Relaxed structures: PbSnSe2

In PbSnSe2, every Se atom was replaced by S or Te. Each began in the structure of PbSnSe2, and the atoms and the lattice relaxed within its symmetry.

PbSnSe2 (R-3m), relaxed in AM05 (VASP):
{"group": "R-3m", "cell": {"a": 4.266, "c": 20.92}, "sites": [["Pb", "3a", 0, 0, 0], ["Se", "6c", 0, 0, 0.2472], ["Sn", "3b", 0, 0, 0.5]]}

PbSnS2 (R-3m), relaxed in PBE (Quantum ESPRESSO):
{"group": "R-3m", "cell": {"a": 4.19, "c": 20.52}, "sites": [["Pb", "3a", 0, 0, 0], ["S", "6c", 0, 0, 0.2473], ["Sn", "3b", 0, 0, 0.5]]}

PbSnS2 (R-3m), relaxed in AM05 (VASP):
{"group": "R-3m", "cell": {"a": 4.121, "c": 20.2}, "sites": [["Pb", "3a", 0, 0, 0], ["S", "6c", 0, 0, 0.247], ["Sn", "3b", 0, 0, 0.5]]}

PbSnTe2 (R-3m), relaxed in PBE (Quantum ESPRESSO):
{"group": "R-3m", "cell": {"a": 4.58, "c": 22.481}, "sites": [["Pb", "3a", 0, 0, 0], ["Sn", "3b", 0, 0, 0.5], ["Te", "6c", 0, 0, 0.2474]]}

PbSnTe2 (R-3m), relaxed in AM05 (VASP):
{"group": "R-3m", "cell": {"a": 4.51, "c": 22.137}, "sites": [["Pb", "3a", 0, 0, 0], ["Sn", "3b", 0, 0, 0.5], ["Te", "6c", 0, 0, 0.2472]]}

PbSnS2 (R-3m), held on the lattice of PbSnSe2, relaxed in PBE (Quantum ESPRESSO):
{"group": "R-3m", "cell": {"a": 4.337, "c": 21.257}, "sites": [["Pb", "3a", 0, 0, 0], ["S", "6c", 0, 0, 0.2477], ["Sn", "3b", 0, 0, 0.5]]}

PbSnS2 (R-3m), held on the lattice of PbSnSe2, relaxed in AM05 (VASP):
{"group": "R-3m", "cell": {"a": 4.266, "c": 20.919}, "sites": [["Pb", "3a", 0, 0, 0], ["S", "6c", 0, 0, 0.2476], ["Sn", "3b", 0, 0, 0.5]]}

PbSnS2 (R-3m), held on the lattice of PbSnSe2, relaxed in r2SCAN (VASP):
{"group": "R-3m", "cell": {"a": 4.314, "c": 21.152}, "sites": [["Pb", "3a", 0, 0, 0], ["S", "6c", 0, 0, 0.2477], ["Sn", "3b", 0, 0, 0.5]]}
